Trigonal Ta2WB6 from first principles

This crystal was built from TaB2 (P6/mmm) by replacing 33.3% of the Ta by W in an ordered pattern.

r2SCAN: meta-GGA DFT (VASP), gave the structure
HSE06: hybrid DFT (VASP), at the r2SCAN geometry
PBEsol: plane-wave DFT (VASP), relaxed for itself

Computing times, on virtual CPUs of a shared Intel Xeon server
Method | k-points | One run
r2SCAN (VASP) | 7×7×7 | 3 min on 1 CPU
PBEsol (VASP) | 7×7×7 | 66 s on 1 CPU
MS-PBEl (VASP) | 7×7×7 | 2.4 min on 1 CPU
MS2 (VASP) | 7×7×7 | 3.8 min on 1 CPU
HSE06 (VASP) | 8×8×8 | 27 min on 16 CPUs
MN12-SX (VASP) | 8×8×8 | 45 min on 16 CPUs
RPA@r2SCAN (VASP) | n/a | 61 min on 8 CPUs
One run is the wall time to compute the 9-atom cell from scratch, at fixed geometry with those k-points, plus any analysis of its bands, orbitals and charges, which differs between methods. HSE06 (VASP) takes its exact exchange from every second k-point along each axis. MN12-SX (VASP) takes its exact exchange from every second k-point along each axis. The RPA's time for a cell covers about twenty starts of its program, on the primitive cell and several k-meshes, which count as one run.

HSE06 tends to make a metal's bands too wide and its moments too large, so a GGA is often nearer to measurement. The density of states is a broadened average over interpolated bands, and can be 20% or more from the value at the Fermi level itself.

data_Ta2WB6
_symmetry_space_group_name_H-M 'R-3m'
_symmetry_Int_Tables_number 166
_cell_length_a 5.3
_cell_length_b 5.3
_cell_length_c 10.041
_cell_angle_alpha 90
_cell_angle_beta 90
_cell_angle_gamma 120
loop_
_atom_site_label
_atom_site_fract_x
_atom_site_fract_y
_atom_site_fract_z
B1 0 0.3362 0.5
W1 0 0 0
Ta1 0 0 0.3424

At 0 K, PBEsol finds no imaginary vibration at the zone centre. The RPA's numerical error is about 5 meV per atom in a crystal with a clear gap and 15 in one without, or at times three times that, so it doesn't resolve smaller differences. Between two structures, the frozen 4f shell of Ta or W can add up to 5 meV per atom for each 1% by which their volumes differ. In RPA@r2SCAN (VASP), at the r2SCAN geometry, this crystal's formation energy from the elements is −0.457 eV/atom, and its energy of mixing from TaB2 and WB2 in the P6/mmm structure is 0.6 meV/atom.

Property | Method and value
Formation energy (eV/atom) | r2SCAN gives −0.452, PBEsol gives −0.509
Volume per atom (Å³) | r2SCAN gives 9.05, PBEsol gives 8.95
Bulk modulus (GPa) | r2SCAN gives 309, PBEsol gives 318
Density of states within 0.4 eV of E_F (states/eV per atom) | r2SCAN gives 0.33, HSE06 gives 0.29, PBEsol gives 0.36
Shear modulus (GPa) | r2SCAN gives 185, PBEsol gives 184
Debye temperature from elasticity (K) | r2SCAN gives 612, PBEsol gives 610

It has no band gap in r2SCAN, and the states at the Fermi level are mainly Ta d and W d. It has none in HSE06 or MN12-SX either.